Relaxed structures: In2GaAlSb4

One point defect at a time was put into In2GaAlSb4: Al vacancy (site 1 of 2); Al vacancy (site 2 of 2); In vacancy (site 3 of 4). The perfect cell has 32 atoms. Its lattice was held, and the atoms relaxed.

A neutral Al vacancy (site 1 of 2) in In2GaAlSb4 (Pm), 32-atom cell, relaxed in r2SCAN:
31
Lattice="0 8.9868 0 -7.7816 -4.4934 0.0023 5.1834 0 14.6858" pbc="T T T"
Ga -0.025 0.034 0.03
Ga -0.025 4.46 0.03
Al -3.825 2.247 0.059
Sb -6.37 -2.247 0.637
Sb -6.485 2.247 0.75
Sb -2.566 -0.031 0.901
Sb -2.566 4.524 0.901
In -6.442 -2.247 3.485
Al -2.517 0.02 3.594
In -6.496 2.247 3.567
Al -2.517 4.473 3.594
Sb -5.055 0.004 4.464
Sb -5.055 4.489 4.464
Sb -1.313 2.247 4.608
Sb -1.366 6.74 4.578
In -5.193 0 7.276
Ga -1.313 2.247 7.322
In -5.193 4.494 7.276
Ga -1.313 6.74 7.269
Sb -0.096 -0.018 8.208
Sb -0.096 4.511 8.208
Sb -3.797 -2.247 8.251
Sb -3.828 2.247 8.298
In 0.001 -0.115 11.078
In 3.862 2.247 11.075
In 0.001 4.608 11.078
In 3.665 6.74 11.139
Sb 1.237 2.247 12.047
Sb -2.644 0.036 12.068
Sb -2.644 4.457 12.068
Sb 1.165 6.74 12.57

A neutral Al vacancy (site 1 of 2) in In2GaAlSb4 (Pm), 32-atom cell, relaxed in PBEsol:
31
Lattice="0 8.9471 0 -7.7524 -4.4735 0.0019 5.1646 0 14.6155" pbc="T T T"
Ga -0.052 0.05 0.041
Ga -0.052 4.424 0.041
Al -3.803 2.237 0.064
Sb -6.318 -2.237 0.605
Sb -6.474 2.237 0.713
Sb -2.62 -0.108 0.823
Sb -2.62 4.581 0.823
In -6.435 -2.237 3.451
Al -2.52 0.009 3.528
In -6.484 2.237 3.523
Al -2.52 4.464 3.528
Sb -5.044 0.004 4.43
Sb -5.044 4.469 4.43
Sb -1.37 6.71 4.543
Sb -1.325 2.237 4.557
In -5.174 0.002 7.236
In -5.174 4.471 7.236
Ga -1.301 6.71 7.229
Ga -1.297 2.237 7.289
Sb -3.779 -2.237 8.21
Sb -0.086 -0.027 8.193
Sb -0.086 4.5 8.193
Sb -3.808 2.237 8.265
In 3.86 2.237 11.033
In 0.056 -0.174 11.068
In 0.056 4.647 11.068
In 3.633 6.71 11.1
Sb -2.607 0.039 12.01
Sb 1.233 2.237 11.986
Sb -2.607 4.434 12.01
Sb 1.216 6.71 12.749

A neutral Al vacancy (site 2 of 2) in In2GaAlSb4 (Pm), 32-atom cell, relaxed in r2SCAN:
31
Lattice="0 8.9868 0 -7.7816 -4.4934 0.0023 5.1834 0 14.6858" pbc="T T T"
Ga -0.033 0 0.081
Al -3.879 2.285 0.101
Ga -0.091 4.493 0.116
Al -3.879 6.702 0.101
Sb -6.511 -2.244 0.858
Sb -6.511 2.244 0.858
Sb -2.61 0 0.96
Sb -2.625 4.493 1.083
Al -2.566 0 3.689
In 1.266 2.132 3.7
In 1.266 6.855 3.7
Sb -4.654 4.493 4.352
Sb -5.129 0 4.475
Sb -1.467 2.318 4.562
Sb -1.467 6.669 4.562
In -5.137 4.493 7.146
Ga -1.321 -2.231 7.218
Ga -1.321 2.231 7.218
In -5.187 0 7.283
Sb -0.058 0 8.118
Sb -0.117 4.493 8.148
Sb -3.791 -2.251 8.248
Sb -3.791 2.251 8.248
In -0.011 0 10.973
In -0.04 4.493 10.995
In 3.884 2.255 11.059
In 3.884 6.731 11.059
Sb -2.589 0 12.124
Sb 1.276 2.253 12.08
Sb -2.617 4.493 12.11
Sb 1.276 6.734 12.08

A neutral Al vacancy (site 2 of 2) in In2GaAlSb4 (Pm), 32-atom cell, relaxed in PBEsol:
31
Lattice="0 8.9471 0 -7.7524 -4.4735 0.0019 5.1646 0 14.6155" pbc="T T T"
Ga -0.041 0 0.09
Al -3.861 2.289 0.122
Ga -0.115 4.474 0.146
Al -3.861 6.658 0.122
Sb -6.491 -2.235 0.866
Sb -6.491 2.235 0.866
Sb -2.608 0 0.965
Sb -2.626 4.474 1.187
Al -2.526 0 3.692
In 1.26 2.094 3.703
In 1.26 6.853 3.703
Sb -4.514 4.474 4.282
Sb -5.105 0 4.437
Sb -1.498 2.378 4.504
Sb -1.498 6.57 4.504
In -5.114 4.474 7.071
In -5.169 0 7.238
Ga -1.316 2.225 7.155
Ga -1.316 6.722 7.155
Sb -0.056 0 8.053
Sb -0.119 4.474 8.102
Sb -3.775 -2.245 8.196
Sb -3.775 2.245 8.196
In -0.015 0 10.912
In -0.041 4.474 10.937
In 3.863 2.248 11.002
In 3.863 6.699 11.002
Sb 1.267 2.243 12.031
Sb 1.267 6.704 12.031
Sb -2.582 0 12.08
Sb -2.61 4.474 12.052

A neutral In vacancy (site 3 of 4) in In2GaAlSb4 (Pm), 32-atom cell, relaxed in r2SCAN:
31
Lattice="0 8.9868 0 -7.7816 -4.4934 0.0023 5.1834 0 14.6858" pbc="T T T"
Ga -7.73 -4.432 0.142
Al -3.901 -2.247 0.128
Ga -7.73 -0.061 0.142
Al -3.854 2.247 0.088
Sb -6.477 2.247 0.848
Sb -2.55 -0.006 0.956
Sb -2.55 4.499 0.956
Sb -6.447 -2.247 1.155
Al -2.605 -0.008 3.673
In -6.394 2.247 3.691
Al -2.605 4.502 3.673
Sb -5.219 -0.301 4.343
Sb -5.219 4.795 4.343
Sb -1.369 2.247 4.549
Sb -1.344 6.74 4.576
In -5.205 -4.457 7.157
In -5.205 -0.036 7.157
Ga -1.347 2.247 7.209
Ga -1.32 6.74 7.259
Sb -0.107 0.012 8.148
Sb -0.107 4.482 8.148
Sb -3.803 -2.247 8.24
Sb -3.85 2.247 8.193
In -0.011 0.001 11.002
In -0.011 4.493 11.002
In -3.866 -2.247 11.061
In 3.895 6.74 11.05
Sb -2.581 -0.006 12.138
Sb 1.305 2.247 12.072
Sb -2.581 4.5 12.138
Sb 1.281 6.74 12.1

A neutral In vacancy (site 3 of 4) in In2GaAlSb4 (Pm), 32-atom cell, relaxed in PBEsol:
31
Lattice="0 8.9471 0 -7.7524 -4.4735 0.0019 5.1646 0 14.6155" pbc="T T T"
Al -3.89 -2.237 0.148
Al -3.833 2.237 0.099
Ga -7.687 -4.395 0.17
Ga -7.687 -0.078 0.17
Sb -6.45 2.237 0.858
Sb -2.532 -0.007 0.966
Sb -2.532 4.481 0.966
Sb -6.404 -2.237 1.265
Al -2.615 0.015 3.679
In -6.356 2.237 3.697
Al -2.615 4.459 3.679
Sb -5.251 -0.381 4.27
Sb -5.251 4.854 4.27
Sb -1.261 2.237 4.484
Sb -1.346 6.71 4.543
In -5.199 -4.432 7.085
In -5.199 -0.041 7.085
Ga -1.342 2.237 7.141
Ga -1.316 6.71 7.215
Sb -0.112 0.015 8.103
Sb -3.843 2.237 8.121
Sb -0.112 4.458 8.103
Sb -3.797 -2.237 8.186
In -0.008 -0.002 10.945
In -0.008 4.476 10.945
In -3.851 -2.237 11.004
In -3.867 2.237 10.987
Sb 1.299 2.237 12.016
Sb -2.566 -0.008 12.094
Sb -2.566 4.481 12.094
Sb 1.28 6.71 12.051
